Y2PdInGe4 (P4/mmm)

Y2PdInGe4 was built from Y2PdCdSn4 (P4/mmm; itself made from YAgSn2 by substitution) by replacing Cd by In, then replacing Sn by Ge.

How was it computed?
Structure relaxed by PBEsol in the program GPAW. Relaxed separately: the machine-learned potential PET-OMAD-S and PBE (VASP).

Computing times, on virtual CPUs of a shared server
Method | k-points | One run
PBEsol (GPAW) | 8×8×4 | 2.7 min on 2 CPUs
PBE (VASP) | 8×8×4 | not given
LAK (VASP) | 8×8×4 | not given
PET-OMAD-S | n/a | under 1 s on 1 CPU
One run is the wall time to compute the 8-atom cell from scratch, at fixed geometry with those k-points, plus any analysis of its bands, orbitals and charges, which differs between methods.

The density of states is a broadened average over interpolated bands, and can be 20% or more from the value at the Fermi level itself.

Where are the atoms?
Tetragonal, P4/mmm (No. 123), with a = 4.372 Å, c = 8.056 Å
Y 1a (0, 0, 0), 1b (0, 0, 1/2)
Pd 1c (1/2, 1/2, 0)
In 1d (1/2, 1/2, 1/2)
Ge 4i (0, 1/2, 0.236)

What does the calculation predict?
Property | PBEsol | PET-OMAD-S | PBE
Formation energy (eV/atom) | −0.578 | −0.572 | −0.511
Volume per atom (Å³) | 19.25 | 19.34 | 20.31
Bulk modulus (GPa) | n/a | 84 | n/a
Density of states at E_F (states/eV per atom) | 0.47 | n/a | 0.50
Highest phonon at Γ (cm⁻¹) | n/a | 217 | n/a

It has no band gap in PBEsol.

What is known of its stability?
At 0 K, local-orbital PBE in the program CP2K finds no imaginary vibration at the zone centre.